Relaxed structures: BaBiCuTe3

In BaBiCuTe3, every Te atom was replaced by S or Se. Each began in the structure of BaBiCuTe3, and the atoms and the lattice relaxed within its symmetry.

BaBiCuS3 (Cmcm), relaxed in PBEsol (VASP):
{"group": "Cmcm", "cell": {"a": 4.029, "b": 13.245, "c": 10.417}, "sites": [["Ba", "4c", 0, 0.2546, 0.75], ["Bi", "4a", 0, 0, 0], ["Cu", "4c", 0, 0.4671, 0.25], ["S", "4c", 0, 0.0671, 0.25], ["S", "8f", 0, 0.3618, 0.0672]]}

BaBiCuSe3 (Cmcm), relaxed in PBEsol (VASP):
{"group": "Cmcm", "cell": {"a": 4.194, "b": 13.644, "c": 10.818}, "sites": [["Ba", "4c", 0, 0.2522, 0.75], ["Bi", "4a", 0, 0, 0], ["Cu", "4c", 0, 0.4651, 0.25], ["Se", "4c", 0, 0.0687, 0.25], ["Se", "8f", 0, 0.3586, 0.0626]]}

BaBiCuSe3 (Cmcm), held on the lattice of BaBiCuTe3, relaxed in r2SCAN (VASP):
{"group": "Cmcm", "cell": {"a": 4.523, "b": 14.714, "c": 11.659}, "sites": [["Ba", "4c", 0, 0.2483, 0.75], ["Bi", "4a", 0, 0, 0], ["Cu", "4c", 0, 0.4683, 0.25], ["Se", "4c", 0, 0.0727, 0.25], ["Se", "8f", 0, 0.3753, 0.0738]]}

BaBiCuSe3 (Cmcm), held on the lattice of BaBiCuTe3, relaxed in PBEsol (VASP):
{"group": "Cmcm", "cell": {"a": 4.465, "b": 14.301, "c": 11.519}, "sites": [["Ba", "4c", 0, 0.2459, 0.75], ["Bi", "4a", 0, 0, 0], ["Cu", "4c", 0, 0.4714, 0.25], ["Se", "4c", 0, 0.0723, 0.25], ["Se", "8f", 0, 0.3725, 0.0739]]}
